Crystal record: Lu2In2S (R-3m)

Lu2In2S was derived from Sc2In2S (R-3m) by replacing Sc by Lu.

PBEsol: plane-wave DFT (our DFT code), gave the structure
HSE06: hybrid DFT (our DFT code), relaxed for itself
SevenNet-l3i5: machine-learned potential, relaxed for itself
r2SCAN: meta-GGA DFT (our DFT code), relaxed for itself

Computing times, on virtual CPUs of a shared AMD EPYC server
Method | k-points | One run
PBEsol (our DFT code) | 13×13×13 | 1.9 min on 1 CPU
r2SCAN (our DFT code) | 13×13×13 | 86 s on 1 CPU
HSE06 (our DFT code) | 11×11×11 | 3.5 min on 16 CPUs
HISS (our DFT code) | 11×11×11 | 4.7 min on 16 CPUs
SevenNet-l3i5 | n/a | under 1 s on 1 CPU
One run is the wall time to compute the 5-atom cell from scratch, at fixed geometry with those k-points, plus any analysis of its bands, orbitals and charges, which differs between methods.

The formation energy's elemental references include the S8 molecule. HSE06 tends to make a metal's bands too wide and its moments too large, so a GGA is often nearer to measurement. The density of states is a broadened average over interpolated bands, and can be 20% or more from the value at the Fermi level itself.

Trigonal, R-3m (No. 166, hexagonal axes), with a = 3.566 Å, c = 32.272 Å
S 3a (0, 0, 0)
Lu 6c (0, 0, 0.2840)
In 6c (0, 0, 0.4566)

Formation energy (eV/atom): PBEsol gives −0.904, HSE06 gives −0.948, SevenNet-l3i5 gives −0.852, r2SCAN gives −0.998
Volume per atom (Å³): PBEsol gives 23.70, HSE06 gives 24.83, SevenNet-l3i5 gives 24.31, r2SCAN gives 24.53
Bulk modulus (GPa): PBEsol gives 67, SevenNet-l3i5 gives 49
Density of states at E_F (states/eV per atom): PBEsol gives 0.54, HSE06 gives 0.44, r2SCAN gives 0.51
Shear modulus (GPa): PBEsol gives 24, SevenNet-l3i5 gives 10
Debye temperature from elasticity (K): PBEsol gives 193, SevenNet-l3i5 gives 127
Highest phonon at Γ (cm⁻¹): PBEsol gives 321, SevenNet-l3i5 gives 251, r2SCAN gives 309

It has no band gap in PBEsol, and the states at the Fermi level are mainly Lu d and In p. It has none in HSE06 or HISS either. VdW-DF2 in the program VASP disagrees on the volume per atom, giving 27.10 Å³.

At 0 K, PBEsol finds no imaginary vibration at the zone centre, though SevenNet-l3i5 finds it unstable, with imaginary vibration in a supercell of 80 atoms (down to 30i cm⁻¹).